Crystal record: RbAlBr6 (P1)

This crystal was derived from RbGaBr6 (P1) by replacing Ga by Al.

How was it computed?
Structure relaxed by r2SCAN in our DFT code. Relaxed separately: the hybrid HSE06 (our DFT code) and PBEsol (our DFT code).

Computing times, on virtual CPUs of a shared AMD EPYC server
Method | k-points | One run
r2SCAN (our DFT code) | 6×4×4 | 1.8 min on 1 CPU
PBEsol (our DFT code) | 6×4×4 | 68 s on 1 CPU
revTPSS (VASP) | 6×4×4 | not given
mBEEF (VASP) | 6×4×4 | not given
HSE06 (our DFT code) | 3×2×2 | 72 s on 1 CPU
HSE06 (VASP) | 3×2×2 | not given
One run is the wall time to compute the 8-atom cell from scratch, at fixed geometry with those k-points, plus any analysis of its bands, orbitals and charges, which differs between methods. Semilocal runs correct the energies, forces and stresses of HSE06 (our DFT code) and HSE06 (VASP) for a coarse k-mesh, and a single run's time leaves them out.

The formation energy's elemental references include the Br2 molecule. The HSE06 k-mesh is coarse, which can put its gap about 0.05 eV off.

Where are the atoms?
The crystal is triclinic (P1). Its primitive cell in extended XYZ format, in Å:
8
Lattice="6.0079 1.7728 1.2884 2.6622 7.698 0.5685 4.3433 1.2182 8.5175" pbc="T T T"
Al 2.85 1.821 4.086
Br 5.026 2.387 4.584
Br 3.362 4.642 1.627
Br 5.533 8.142 2.81
Br 9.277 6.617 8.473
Br 7.922 2.606 7.233
Br 7.593 5.508 4.867
Rb 4.451 1.681 8.347

What is known of its stability?
At 0 K, r2SCAN finds no imaginary vibration at the zone centre, though PBEsol finds a vibration that is very soft or unstable.

What does the calculation predict?
Band gap (eV): r2SCAN gives 2.51, HSE06 gives 3.62, PBEsol gives 2.26
Formation energy (eV/atom): r2SCAN gives −1.333, HSE06 gives −1.226, PBEsol gives −1.201
Volume per atom (Å³): r2SCAN gives 39.38, HSE06 gives 43.16, PBEsol gives 38.12
Bulk modulus (GPa): HSE06 gives 3, PBEsol gives 5
Long-wavelength refractive index: PBEsol gives 1.73

In r2SCAN the gap is nearly direct; the valence edge is mainly Br p; the conduction edge is mainly Br p. Local-orbital LDA in the program CP2K disagrees on the volume per atom, giving 34.00 Å³. The machine-learned potential SevenNet-l3i5 has no result, as it relaxes the crystal to another structure.